Crystal record: Gd4AgCoO8 (Cmmm)

The starting structure is that of LiLa4CoO8 (Cmmm), with La replaced by Gd, and Li replaced by Ag.

Method
VASP relaxed the atoms and the lattice in PBE+U, with PBE PAW potentials (O, Co, Ag, Gd), a 520 eV cutoff, Gaussian smearing of 0.05 eV, U = 3.32 eV on Co d, U = 6 eV on Gd f and 5×5×4 k-points along the computed cell's own vectors. The spins are collinear and spin–orbit coupling is left out, so no moment has an orbital part. An atom's moment is the part within a sphere round it, so the atoms' moments needn't add up to the cell's. In a test, such moments on V to Ni lay typically 0.2 to 0.4 μB from measured ordered moments.

Computing times, on virtual CPUs of a shared server
Method | k-points | Work | Runs | Total CPU time
PBE+U (VASP) | 5×5×4 | 1 cell of 14 atoms, relaxed | 14 | 110 h
A total includes any relaxation, mostly from another method's geometry, and further runs for band edges, spin states, other properties or references, whose cells and meshes can differ.

A machine-learned potential finds that the relaxed structure, once disturbed, distorts and gains about 159 meV per atom or more. The PBE+U formation energy is against the pure elements, each relaxed by the same method but with no U on Co. It includes the fitted corrections of Wang et al. (2021) that the Materials Project uses: −0.687 eV for each O and −1.638 eV for each Co. In a test on known compounds, such values lay typically 0.05 eV per atom from measured enthalpies, and over 0.18 in one case of ten. It doesn't show whether the crystal is stable against other compounds.

Structure
The crystal is orthorhombic, Cmmm (No. 65), with a = 5.513 Å, b = 12.375 Å, c = 5.588 Å. These and the sites are of the conventional cell, and the computed one has 14 atoms.

Element | Site | Position | Spin moment in PBE+U (μB)
O | 4j | 0, 0.3065, 1/2 | −0.04
O | 4i | 0, 0.1850, 0 | 0.01
O | 8o | 0.2373, 0, 0.2330 | −0.05
Co | 2a | 0, 0, 0 | 2.16
Ag | 2c | 0, 1/2, 1/2 | −0.18
Gd | 4i | 0, 0.3611, 0 | 6.86
Gd | 4j | 0, 0.1352, 1/2 | 6.85

Results
Property | Method and value
Net spin moment of the 14-atom cell | PBE+U gives 30.00 μB
Formation energy | PBE+U gives −2.681 eV/atom
Volume | PBE+U gives 13.61 Å³ per atom

In PBE+U the state given has parallel spins, and no gap or one of under 0.1 eV. Its spins started with sizes of 0.6 μB on Co and 7 μB on Gd. The crystal was relaxed from a start with parallel spins. No other order was tried, so the true one is left open. The relaxation kept the symmetry of the atoms and their starting spins. Any distortions of under 0.02 Å were then averaged out.